Relaxed structures: Ni3PdPt4Sn4

In Ni3PdPt4Sn4, every Sn atom was replaced by Ga or Pb. Each began in the structure of Ni3PdPt4Sn4, and the atoms and the lattice relaxed within its symmetry.

Ni3PdPt4Sn4 (Cm), relaxed in r2SCAN (VASP):
{"group": "Cm", "cell": {"a": 8.059, "b": 7.746, "c": 7.045, "beta": 116.12}, "sites": [["Ni", "2a", 0.3823, 0.5, 0.178], ["Ni", "4b", 0.371, 0.2489, 0.8308], ["Pd", "2a", 0.3792, 0, 0.1503], ["Pt", "2a", 0.2486, 0.5, 0.5003], ["Pt", "2a", 0.2556, 0, 0.5152], ["Pt", "4b", 0.4988, 0.2489, 0.4985], ["Sn", "2a", 0.0998, 0, 0.7889], ["Sn", "2a", 0.1216, 0.5, 0.8074], ["Sn", "4b", 0.1367, 0.2432, 0.2006]]}

Ni3PdPt4Sn4 (Cm), relaxed in PBEsol (GPAW):
{"group": "Cm", "cell": {"a": 7.978, "b": 7.677, "c": 6.928, "beta": 114.96}, "sites": [["Ni", "2a", 0.3669, 0.5, 0.8278], ["Ni", "4b", 0.3813, 0.2514, 0.1657], ["Pd", "2a", 0.3661, 0, 0.8523], ["Pt", "2a", 0.0015, 0, 0.5002], ["Pt", "2a", 0.4949, 0, 0.4836], ["Pt", "4b", 0.2514, 0.2493, 0.5018], ["Sn", "2a", 0.1344, 0, 0.1917], ["Sn", "2a", 0.1539, 0.5, 0.2067], ["Sn", "4b", 0.1086, 0.2574, 0.8013]]}

Ni3PdPt4Ga4 (Cm), relaxed in PBEsol (GPAW):
{"group": "Cm", "cell": {"a": 7.532, "b": 8.094, "c": 5.661, "beta": 108.76}, "sites": [["Ga", "2a", 0.1415, 0, 0.165], ["Ga", "2a", 0.2, 0.5, 0.1964], ["Ga", "4b", 0.0818, 0.2607, 0.8222], ["Ni", "2a", 0.3031, 0.5, 0.831], ["Ni", "4b", 0.4162, 0.2739, 0.1455], ["Pd", "2a", 0.3656, 0, 0.8912], ["Pt", "2a", 0.0123, 0, 0.5388], ["Pt", "2a", 0.4802, 0, 0.4434], ["Pt", "4b", 0.2507, 0.25, 0.4993]]}

Ni3PdPt4Pb4 (started in Cm), relaxed in PBEsol (GPAW) (doubtful: it relaxed to a cell whose proportions differ from the given one's by over 8%):
{"group": "Fmm2", "cell": {"a": 7.884, "b": 7.916, "c": 13.294}, "sites": [["Ni", "4a", 0, 0, 0.8728], ["Ni", "8b", 0.25, 0.25, 0.1306], ["Pb", "4a", 0, 0, 0.1588], ["Pb", "4a", 0, 0, 0.6687], ["Pb", "8b", 0.25, 0.25, 0.3332], ["Pd", "4a", 0, 0, 0.3603], ["Pt", "8c", 0, 0.2493, 0.0026], ["Pt", "8d", 0.2496, 0, 0.0032]]}

Ni3PdPt4Ga4 (Cm), held on the lattice of Ni3PdPt4Sn4, relaxed in r2SCAN (VASP):
{"group": "Cm", "cell": {"a": 8.059, "b": 7.746, "c": 7.045, "beta": 116.13}, "sites": [["Ga", "2a", 0.1098, 0, 0.7958], ["Ga", "2a", 0.1107, 0.5, 0.7726], ["Ga", "4b", 0.1152, 0.2249, 0.2404], ["Ni", "2a", 0.3712, 0.5, 0.1721], ["Ni", "4b", 0.393, 0.3249, 0.8599], ["Pd", "2a", 0.4702, 0, 0.0201], ["Pt", "2a", 0.2186, 0.5, 0.4756], ["Pt", "2a", 0.2493, 0, 0.5425], ["Pt", "4b", 0.4768, 0.2554, 0.5103]]}

Ni3PdPt4Ga4 (Cm), held on the lattice of Ni3PdPt4Sn4, relaxed in PBEsol (GPAW):
{"group": "Cm", "cell": {"a": 7.978, "b": 7.676, "c": 6.928, "beta": 114.95}, "sites": [["Ga", "2a", 0.1388, 0, 0.2162], ["Ga", "2a", 0.1403, 0.5, 0.1937], ["Ga", "4b", 0.1282, 0.2798, 0.7682], ["Ni", "2a", 0.3831, 0.5, 0.825], ["Ni", "4b", 0.3678, 0.3147, 0.1526], ["Pd", "2a", 0.2861, 0, 0.9671], ["Pt", "2a", 0.0274, 0, 0.5243], ["Pt", "2a", 0.4954, 0, 0.4522], ["Pt", "4b", 0.2685, 0.2554, 0.49]]}
